Crystal record: K2LiAs (P63/mmc)

This crystal was derived from K2NaAs (P63/mmc) by replacing Na by Li.

Method
PBEsol: plane-wave DFT (Quantum ESPRESSO), gave the structure
HSE06@PBE: hybrid DFT (GPAW), at the PBEsol geometry
PET-MAD-S 1.6: machine-learned potential, relaxed for itself
LAK: meta-GGA DFT (VASP), at the PBEsol geometry

Computing times, on virtual CPUs of a shared server
Method | k-points | One run
PBEsol (Quantum ESPRESSO) | 8×8×4 | 2.7 min on 8 CPUs
LAK (VASP) | 8×8×4 | not given
HSE06@PBE (GPAW) | 4×4×2 | not given
PET-MAD-S 1.6 | n/a | under 1 s on 1 CPU
One run is the wall time to compute the 8-atom cell from scratch, at fixed geometry with those k-points, plus any analysis of its bands, orbitals and charges, which differs between methods.

Properties
Property | Method and value
Band gap (eV) | PBEsol gives 0.44, HSE06@PBE gives 1.09, LAK gives 1.12
Formation energy (eV/atom) | PBEsol gives −0.417, PET-MAD-S 1.6 gives −0.563
Volume per atom (Å³) | PBEsol gives 28.80, PET-MAD-S 1.6 gives 29.73
Bulk modulus (GPa) | PET-MAD-S 1.6 gives 16
Highest TO phonon at Γ (cm⁻¹) | PET-MAD-S 1.6 gives 273

In PBEsol the gap is direct; the valence edge is mainly As p.

Stability
At 0 K, local-orbital PBEsol in the program SIESTA finds no imaginary vibration at the zone centre.

Structure
The crystal is hexagonal, P63/mmc (No. 194), with a = 4.929 Å, c = 10.951 Å. Its sites are Li 2b (0, 0, 1/4); K 4f (1/3, 2/3, 0.0912); As 2d (2/3, 1/3, 1/4).